Relaxed structures: CaO

Hydrostatic pressure was applied to CaO. The atoms and the lattice relaxed at each pressure.

CaO (Fm-3m), relaxed in SCAN+rVV10 (VASP):
{"group": "Fm-3m", "cell": {"a": 4.793}, "sites": [["Ca", "4a", 0, 0, 0], ["O", "4b", 0, 0, 0.5]]}

CaO (Fm-3m), relaxed in CAM-B3LYP (VASP):
{"group": "Fm-3m", "cell": {"a": 4.812}, "sites": [["Ca", "4a", 0, 0, 0], ["O", "4b", 0, 0, 0.5]]}

CaO (Fm-3m), at 4 GPa, relaxed in r2SCAN (our DFT code):
{"group": "Fm-3m", "cell": {"a": 4.744}, "sites": [["Ca", "4a", 0, 0, 0], ["O", "4b", 0, 0, 0.5]]}

CaO (Fm-3m), at 4 GPa, relaxed in SCAN+rVV10 (VASP):
{"group": "Fm-3m", "cell": {"a": 4.741}, "sites": [["Ca", "4a", 0, 0, 0], ["O", "4b", 0, 0, 0.5]]}

CaO (Fm-3m), at 4 GPa, relaxed in CAM-B3LYP (VASP):
{"group": "Fm-3m", "cell": {"a": 4.761}, "sites": [["Ca", "4a", 0, 0, 0], ["O", "4b", 0, 0, 0.5]]}

CaO (Fm-3m), at 4 GPa, relaxed in HSE06 (our DFT code):
{"group": "Fm-3m", "cell": {"a": 4.746}, "sites": [["Ca", "4a", 0, 0, 0], ["O", "4b", 0, 0, 0.5]]}

CaO (Fm-3m), at 8 GPa, relaxed in r2SCAN (our DFT code):
{"group": "Fm-3m", "cell": {"a": 4.7}, "sites": [["Ca", "4a", 0, 0, 0], ["O", "4b", 0, 0, 0.5]]}

CaO (Fm-3m), at 8 GPa, relaxed in SCAN+rVV10 (VASP):
{"group": "Fm-3m", "cell": {"a": 4.692}, "sites": [["Ca", "4a", 0, 0, 0], ["O", "4b", 0, 0, 0.5]]}

CaO (Fm-3m), at 8 GPa, relaxed in CAM-B3LYP (VASP):
{"group": "Fm-3m", "cell": {"a": 4.717}, "sites": [["Ca", "4a", 0, 0, 0], ["O", "4b", 0, 0, 0.5]]}

CaO (Fm-3m), at 8 GPa, relaxed in HSE06 (our DFT code):
{"group": "Fm-3m", "cell": {"a": 4.701}, "sites": [["Ca", "4a", 0, 0, 0], ["O", "4b", 0, 0, 0.5]]}

CaO (Fm-3m), at 12 GPa, relaxed in r2SCAN (our DFT code):
{"group": "Fm-3m", "cell": {"a": 4.66}, "sites": [["Ca", "4a", 0, 0, 0], ["O", "4b", 0, 0, 0.5]]}

CaO (Fm-3m), at 12 GPa, relaxed in SCAN+rVV10 (VASP):
{"group": "Fm-3m", "cell": {"a": 4.657}, "sites": [["Ca", "4a", 0, 0, 0], ["O", "4b", 0, 0, 0.5]]}

CaO (Fm-3m), at 12 GPa, relaxed in r2SCAN+D4 (our DFT code):
{"group": "Fm-3m", "cell": {"a": 4.651}, "sites": [["Ca", "4a", 0, 0, 0], ["O", "4b", 0, 0, 0.5]]}

CaO (Fm-3m), at 12 GPa, relaxed in CAM-B3LYP (VASP):
{"group": "Fm-3m", "cell": {"a": 4.678}, "sites": [["Ca", "4a", 0, 0, 0], ["O", "4b", 0, 0, 0.5]]}

CaO (Fm-3m), at 12 GPa, relaxed in HSE06 (our DFT code):
{"group": "Fm-3m", "cell": {"a": 4.661}, "sites": [["Ca", "4a", 0, 0, 0], ["O", "4b", 0, 0, 0.5]]}
